Orthorhombic Co3Ni3Cd2N2 from first principles

The starting structure is that of Co3CdN (Pm-3m), with half of the Co replaced by Ni in one ordered arrangement.

Method
The DFT code relaxed the cell in PBEsol, with the DFT code's soft PAW datasets, plane waves to 420 eV, Gaussian smearing of 0.1 eV. That geometry also served for r2SCAN.

Computing times, on virtual CPUs of a shared Intel Xeon (Granite Rapids) server
Method | k-points | One run
PBEsol | 8×8×4 | 56 s on 12 CPUs
r2SCAN | 8×8×4 | 2.6 min on 6 CPUs
HSE06 | 4×4×2 | 5.3 min on 12 CPUs
One run is the wall time to compute the 10-atom cell from scratch, at fixed geometry with those k-points, plus any analysis of its bands, orbitals and charges, which differs between methods.

The density of states is a broadened average over interpolated bands, and can be 20% or more from the value at the Fermi level itself. Bulk Co3Ni3Cd2N2 was computed with parallel spins. At its relaxed geometry under PBEsol, one antiparallel start ends about 25 meV per magnetic atom higher, and no other order was tried. The k-mesh alone can make changes of about 3% in the density of states, so its trend here is hardly resolved.

Properties
Formation energy (eV/atom): PBEsol gives −0.091
Bulk modulus (GPa): PBEsol gives 209
Density of states within 0.4 eV of E_F (states/eV per atom): PBEsol gives 0.85, r2SCAN gives 0.52
Shear modulus (GPa): PBEsol gives 85

Stability
At 0 K, PBEsol finds no imaginary vibration at the zone centre.

Structure
The crystal is orthorhombic (Pmmm). Its primitive cell in POSCAR format:
Co3Ni3Cd2N2
1.0
3.731 0 0
0 3.7904 0
0 0 7.7004
N Co Ni Cd
2 3 3 2
Direct
0.5 0.5 0
0.5 0.5 0.5
0.5 0 0
0 0.5 0
0 0.5 0.5
0.5 0.5 0.75
0.5 0 0.5
0.5 0.5 0.25
0 0 0.7502
0 0 0.2498